Relaxed structures: MnP

Films of MnP with (100) faces were cut to different thicknesses. Each has the bulk's composition, and bare surfaces. The in-plane lattice was held at the bulk's, and all atoms relaxed.

The (100) surface of MnP (Pnma), 5.2 Å film, spin-polarized, relaxed in PBE (GPAW):
8
Lattice="3.1714 0 0 0 5.8521 0 0 0 17.528" pbc="T T F"
P 2.379 5.445 6.43
Mn 2.379 1.742 7.408
Mn 0.793 4.102 7.437
P 0.793 0.415 8.442
P 2.379 3.341 9.086
Mn 2.379 1.176 10.091
Mn 0.793 4.668 10.12
P 0.793 2.519 11.098

The (100) surface of MnP (Pnma), 7.8 Å film, spin-polarized, relaxed in PBE (GPAW):
12
Lattice="3.1714 0 0 0 5.8521 0 0 0 20.1211" pbc="T T F"
P 2.379 5.449 6.452
Mn 2.379 1.74 7.418
Mn 0.793 4.118 7.46
P 0.793 0.424 8.415
P 2.379 3.34 9.065
Mn 2.379 1.146 10.044
Mn 0.793 4.706 10.078
P 0.793 2.513 11.056
P 2.379 5.428 11.706
Mn 2.379 1.734 12.661
Mn 0.793 4.112 12.703
P 0.793 0.403 13.669

The (100) surface of MnP (Pnma), 10.4 Å film, spin-polarized, relaxed in PBE (GPAW):
16
Lattice="3.1714 0 0 0 5.8521 0 0 0 22.7143" pbc="T T F"
P 2.379 5.442 6.432
Mn 2.379 1.731 7.418
Mn 0.793 4.119 7.452
P 0.793 0.413 8.411
P 2.379 3.339 9.06
Mn 2.379 1.144 10.026
Mn 0.793 4.706 10.071
P 0.793 2.514 11.027
P 2.379 5.44 11.687
Mn 2.379 1.78 12.644
Mn 0.793 4.07 12.688
P 0.793 0.413 13.654
P 2.379 3.339 14.303
Mn 2.379 1.193 15.262
Mn 0.793 4.657 15.296
P 0.793 2.516 16.283
